Computed properties of Nb4TiCN4 (R3m)

Nb4TiCN4 was modelled from Nb4CrCN4 (R3m; itself made from NbN by substitution) by replacing Cr by Ti.

PBE: plane-wave DFT, gave the structure
PET-OMat-S: machine-learned potential, relaxed for itself

Computing times, on virtual CPUs of a shared Intel Xeon (Granite Rapids) server
Method | k-points | One run
PBE | 11×11×11 | 4 min on 1 CPU
HSE06 | 6×6×6 | 2.9 min on 4 CPUs
PET-OMat-S | n/a | under 1 s on 1 CPU
One run is the wall time to compute the 10-atom cell from scratch, at fixed geometry with those k-points, plus any analysis of its bands, orbitals and charges, which differs between methods.

A machine-learned potential finds that this structure, once disturbed, distorts and gains at least 21 meV per atom. The density of states is a broadened average over interpolated bands, and can be 20% or more from the value at the Fermi level itself. The formation energy's elemental references include diamond-cubic C.

Trigonal, R3m (No. 160, hexagonal axes), with a = 3.105 Å, c = 38.393 Å
C 3a (0, 0, 0.4010)
N 3a (0, 0, 0.9996), 3a (0, 0, 0.8026), 3a (0, 0, 0.1977), 3a (0, 0, 0.5985)
Ti 3a (0, 0, 0.5013)
Nb 3a (0, 0, 0.7022), 3a (0, 0, 0.1003), 3a (0, 0, 0.8978), 3a (0, 0, 0.2992)

Formation energy (eV/atom): PBE gives −1.052, PET-OMat-S gives −1.019
Volume per atom (Å³): PBE gives 10.69, PET-OMat-S gives 10.88
Bulk modulus (GPa): PET-OMat-S gives 273
Density of states at E_F (states/eV per atom): PBE gives 0.45

It has no band gap in PBE, and the states at the Fermi level are mainly Nb d.

At 0 K, PET-OMat-S finds it unstable, with imaginary vibration in a supercell of 40 atoms (down to 237i cm⁻¹).